Relaxed structures: AlB2P3

Hydrostatic pressure was applied to AlB2P3. The atoms and the lattice relaxed at each pressure.

AlB2P3 (Cmcm), at 1.5 GPa, relaxed in rev-vdW-DF2 (VASP):
{"group": "Cmcm", "cell": {"a": 3.371, "b": 18.286, "c": 6.617}, "sites": [["Al", "4c", 0, 0.3287, 0.25], ["B", "4c", 0, 0.0055, 0.25], ["B", "4c", 0, 0.3453, 0.75], ["P", "4c", 0, 0.0953, 0.75], ["P", "4c", 0, 0.2035, 0.25], ["P", "4c", 0, 0.4464, 0.75]]}

AlB2P3 (Cmcm), at 3 GPa, relaxed in rev-vdW-DF2 (VASP):
{"group": "Cmcm", "cell": {"a": 3.361, "b": 18.249, "c": 6.377}, "sites": [["Al", "4c", 0, 0.3287, 0.25], ["B", "4c", 0, 0.0054, 0.25], ["B", "4c", 0, 0.3454, 0.75], ["P", "4c", 0, 0.0952, 0.75], ["P", "4c", 0, 0.2035, 0.25], ["P", "4c", 0, 0.4465, 0.75]]}

AlB2P3 (Cmcm), at 6 GPa, relaxed in rev-vdW-DF2 (VASP):
{"group": "Cmcm", "cell": {"a": 3.345, "b": 18.222, "c": 5.922}, "sites": [["Al", "4c", 0, 0.331, 0.25], ["B", "4c", 0, 0.0083, 0.25], ["B", "4c", 0, 0.343, 0.75], ["P", "4c", 0, 0.092, 0.75], ["P", "4c", 0, 0.2056, 0.25], ["P", "4c", 0, 0.444, 0.75]]}
